Relaxed structures: TaNb2Co8Ni

The amount of Mn in TaNb2Co8Ni was varied, by putting it in place of one Co atom (site 4 of 8) in cells of 24 and 12 atoms. In each cell the atoms and the lattice relaxed.

TaNb2Co8Ni (Pmm2), spin-polarized, relaxed in r2SCAN:
{"group": "Pmm2", "cell": {"a": 3.621, "b": 3.629, "c": 10.85}, "sites": [["Co", "1b", 0, 0.5, 0.1666], ["Co", "1b", 0, 0.5, 0.8333], ["Co", "1c", 0.5, 0, 0.1671], ["Co", "1c", 0.5, 0, 0.5002], ["Co", "1c", 0.5, 0, 0.8329], ["Co", "1d", 0.5, 0.5, 0.3347], ["Co", "1d", 0.5, 0.5, 0.6654], ["Co", "1d", 0.5, 0.5, 0.9999], ["Nb", "1a", 0, 0, 0.3295], ["Nb", "1a", 0, 0, 0.9997], ["Ni", "1b", 0, 0.5, 0.5003], ["Ta", "1a", 0, 0, 0.6703]]}

Mn substituting for Co (site 4 of 8) in TaNb2Co8Ni (Pmm2), 6.25% Mn, spin-polarized, relaxed in PBE:
24
Lattice="-3.6673 3.6364 0 3.6673 3.6364 0 0 -3.6364 -10.9362" pbc="T T T"
Nb 0 -3.636 -10.935
Nb 0 0 -10.935
Co -1.834 1.818 -10.917
Co -0.011 -1.818 -9.126
Co -1.834 -0.007 -9.123
Co 1.834 0.007 -9.123
Co 0.011 1.818 -9.126
Ta 0 0 -7.321
Mn -1.834 1.818 -7.303
Co 1.834 1.818 -7.292
Ta 0 3.636 -7.321
Ni 1.834 0.014 -5.462
Co 0.004 1.818 -5.465
Co 3.664 1.818 -5.465
Ni 1.834 3.622 -5.462
Co -1.834 1.818 -3.66
Nb 0 0 -3.606
Co 1.834 1.818 -3.631
Nb 0 3.636 -3.606
Co -0.001 1.818 -1.821
Co -1.834 3.636 -1.82
Co 1.834 3.637 -1.82
Co 0.001 5.455 -1.821
Co -1.834 1.818 -0.01

Mn substituting for Co (site 4 of 8) in TaNb2Co8Ni (Pmm2), 12.5% Mn, spin-polarized, relaxed in PBE:
12
Lattice="0 -3.6386 0 -3.6674 0 0 0 0 -10.9509" pbc="T T T"
Co 0 -1.819 -9.154
Co -1.834 0 -9.143
Mn -1.834 -1.819 -7.304
Ta 0 0 -7.329
Co 0 -1.819 -5.469
Ni -1.834 0 -5.458
Co -1.834 -1.819 -3.636
Nb 0 0 -3.609
Co 0 -1.819 -1.82
Co -1.834 0 -1.821
Co -1.834 -1.819 -0.008
Nb 0 0 -0.005

Mn substituting for Co (site 4 of 8) in TaNb2Co8Ni (Pmm2), 12.5% Mn, spin-polarized, relaxed in r2SCAN (doubtful):
12
Lattice="0 -3.6667 0 -3.719 0 0 0 0 -10.676" pbc="T T T"
Co -1.859 -1.833 -10.661
Co 0 -1.833 -8.926
Co -1.859 0 -8.917
Ta 0 0 -7.162
Mn -1.859 -1.833 -7.123
Co 0 -1.833 -5.323
Ni -1.859 0 -5.315
Co -1.859 -1.833 -3.563
Nb 0 0 -3.51
Co 0 -1.833 -1.783
Co -1.859 0 -1.771
Nb 0 0 -0.001
